Relaxed structures: CdHg2Se3

In CdHg2Se3, one Hg atom in 8 (site 1 of 2) was replaced by Ag or Bi. All runs used one cell of 24 atoms, in which the atoms and the lattice relaxed.

Ag substituting for Hg (site 1 of 2) in CdHg2Se3 (P3m1), 1 in 8, spin-polarized, relaxed in PBEsol (VASP):
{"group": "P3m1", "cell": {"a": 8.621, "c": 10.581}, "sites": [["Ag", "1a", 0, 0, 0.6686], ["Cd", "1c", "2/3", "1/3", 0.9975], ["Cd", "3d", 0.1645, 0.329, 0.9984], ["Hg", "1b", "1/3", "2/3", 0.3345], ["Hg", "3d", 0.3343, 0.1671, 0.3368], ["Hg", "3d", 0.503, 0.0061, 0.6648], ["Se", "1a", 0, 0, 0.9128], ["Se", "1b", "1/3", "2/3", 0.5847], ["Se", "1c", "2/3", "1/3", 0.2481], ["Se", "3d", 0.001, 0.5005, 0.9173], ["Se", "3d", 0.1664, 0.3329, 0.2486], ["Se", "3d", 0.3238, 0.1619, 0.5854]]}

Bi substituting for Hg (site 1 of 2) in CdHg2Se3 (P3m1), 1 in 8, relaxed in PBEsol (VASP):
{"group": "P3m1", "cell": {"a": 8.743, "c": 10.754}, "sites": [["Bi", "1a", 0, 0, 0.6643], ["Cd", "1c", "2/3", "1/3", 0.0011], ["Cd", "3d", 0.1698, 0.3396, 0.0037], ["Hg", "1b", "1/3", "2/3", 0.3332], ["Hg", "3d", 0.0086, 0.5043, 0.6741], ["Hg", "3d", 0.3327, 0.1663, 0.3225], ["Se", "1a", 0, 0, 0.932], ["Se", "1b", "1/3", "2/3", 0.5813], ["Se", "1c", "2/3", "1/3", 0.2472], ["Se", "3d", 0.168, 0.336, 0.2492], ["Se", "3d", 0.351, 0.1755, 0.5762], ["Se", "3d", 0.5004, 0.0008, 0.9213]]}
